Relaxed structures: Y2CoZn

One point defect at a time was put into Y2CoZn: Co-on-Zn antisite; Y vacancy; Zn-on-Y antisite. The perfect cell has 32 atoms. Its lattice was held, and the atoms relaxed.

A neutral Co-on-Zn antisite in Y2CoZn (Fm-3m), 32-atom cell, spin-polarized, relaxed in r2SCAN:
{"group": "Fm-3m", "cell": {"a": 13.75}, "sites": [["Co", "4b", 0, 0, 0.5], ["Co", "8c", 0.25, 0.25, 0.25], ["Co", "24e", 0, 0, 0.2484], ["Y", "32f", 0.1224, 0.1224, 0.3776], ["Y", "32f", 0.1254, 0.1254, 0.1254], ["Zn", "4a", 0, 0, 0], ["Zn", "24d", 0, 0.25, 0.25]]}

A neutral Co-on-Zn antisite in Y2CoZn (Fm-3m), 32-atom cell, spin-polarized, relaxed in PBEsol:
{"group": "Fm-3m", "cell": {"a": 13.593}, "sites": [["Co", "4b", 0, 0, 0.5], ["Co", "8c", 0.25, 0.25, 0.25], ["Co", "24e", 0, 0, 0.2488], ["Y", "32f", 0.122, 0.122, 0.378], ["Y", "32f", 0.1258, 0.1258, 0.1258], ["Zn", "4a", 0, 0, 0], ["Zn", "24d", 0, 0.25, 0.25]]}

A neutral Co-on-Zn antisite in Y2CoZn (Fm-3m), 32-atom cell, spin-polarized, relaxed in r2SCAN+rVV10:
{"group": "Fm-3m", "cell": {"a": 13.693}, "sites": [["Co", "4b", 0, 0, 0.5], ["Co", "8c", 0.25, 0.25, 0.25], ["Co", "24e", 0, 0, 0.2484], ["Y", "32f", 0.1224, 0.1224, 0.3776], ["Y", "32f", 0.1254, 0.1254, 0.1254], ["Zn", "4a", 0, 0, 0], ["Zn", "24d", 0, 0.25, 0.25]]}

A neutral Y vacancy in Y2CoZn (Fm-3m), 32-atom cell, relaxed in r2SCAN:
{"group": "F-43m", "cell": {"a": 13.75}, "sites": [["Co", "16e", 0.1249, 0.1249, 0.6249], ["Co", "16e", 0.1328, 0.1328, 0.1328], ["Y", "4b", 0, 0, 0.5], ["Y", "4c", 0.25, 0.25, 0.25], ["Y", "4d", 0.25, 0.25, 0.75], ["Y", "24f", 0, 0, 0.2371], ["Y", "24g", 0.0022, 0.25, 0.25], ["Zn", "16e", 0.1225, 0.1225, 0.3775], ["Zn", "16e", 0.1283, 0.1283, 0.8717]]}

A neutral Y vacancy in Y2CoZn (Fm-3m), 32-atom cell, relaxed in PBEsol:
{"group": "F-43m", "cell": {"a": 13.593}, "sites": [["Co", "16e", 0.1244, 0.1244, 0.6244], ["Co", "16e", 0.1336, 0.1336, 0.1336], ["Y", "4b", 0, 0, 0.5], ["Y", "4c", 0.25, 0.25, 0.25], ["Y", "4d", 0.25, 0.25, 0.75], ["Y", "24f", 0, 0, 0.238], ["Y", "24g", 0.0021, 0.25, 0.25], ["Zn", "16e", 0.1227, 0.1227, 0.3773], ["Zn", "16e", 0.1276, 0.1276, 0.8724]]}

A neutral Y vacancy in Y2CoZn (Fm-3m), 32-atom cell, relaxed in r2SCAN+rVV10:
{"group": "F-43m", "cell": {"a": 13.693}, "sites": [["Co", "16e", 0.1248, 0.1248, 0.6248], ["Co", "16e", 0.1325, 0.1325, 0.1325], ["Y", "4b", 0, 0, 0.5], ["Y", "4c", 0.25, 0.25, 0.25], ["Y", "4d", 0.25, 0.25, 0.75], ["Y", "24f", 0, 0, 0.2371], ["Y", "24g", 0.0021, 0.25, 0.25], ["Zn", "16e", 0.1224, 0.1224, 0.3776], ["Zn", "16e", 0.1279, 0.1279, 0.8721]]}

A neutral Zn-on-Y antisite in Y2CoZn (Fm-3m), 32-atom cell, spin-polarized, relaxed in r2SCAN:
{"group": "F-43m", "cell": {"a": 13.75}, "sites": [["Co", "16e", 0.1236, 0.1236, 0.1236], ["Co", "16e", 0.1236, 0.1236, 0.6236], ["Y", "4b", 0, 0, 0.5], ["Y", "4c", 0.25, 0.25, 0.25], ["Y", "4d", 0.25, 0.25, 0.75], ["Y", "24f", 0, 0, 0.2447], ["Y", "24g", 0.0002, 0.25, 0.25], ["Zn", "4a", 0, 0, 0], ["Zn", "16e", 0.1189, 0.1189, 0.8811], ["Zn", "16e", 0.1237, 0.1237, 0.3763]]}

A neutral Zn-on-Y antisite in Y2CoZn (Fm-3m), 32-atom cell, spin-polarized, relaxed in PBEsol:
{"group": "F-43m", "cell": {"a": 13.593}, "sites": [["Co", "16e", 0.1233, 0.1233, 0.6233], ["Co", "16e", 0.1259, 0.1259, 0.1259], ["Y", "4b", 0, 0, 0.5], ["Y", "4c", 0.25, 0.25, 0.25], ["Y", "4d", 0.25, 0.25, 0.75], ["Y", "24f", 0, 0, 0.2446], ["Y", "24g", 0.0004, 0.25, 0.75], ["Zn", "4a", 0, 0, 0], ["Zn", "16e", 0.1175, 0.1175, 0.8825], ["Zn", "16e", 0.1242, 0.1242, 0.3758]]}

A neutral Zn-on-Y antisite in Y2CoZn (Fm-3m), 32-atom cell, spin-polarized, relaxed in r2SCAN+rVV10:
{"group": "F-43m", "cell": {"a": 13.693}, "sites": [["Co", "16e", 0.1233, 0.3767, 0.3767], ["Co", "16e", 0.1236, 0.1236, 0.6236], ["Y", "4b", 0, 0, 0.5], ["Y", "4c", 0.25, 0.25, 0.25], ["Y", "4d", 0.25, 0.25, 0.75], ["Y", "24f", 0, 0, 0.245], ["Y", "24g", 0.0001, 0.25, 0.25], ["Zn", "4a", 0, 0, 0], ["Zn", "16e", 0.1185, 0.3815, 0.6185], ["Zn", "16e", 0.1238, 0.1238, 0.3762]]}
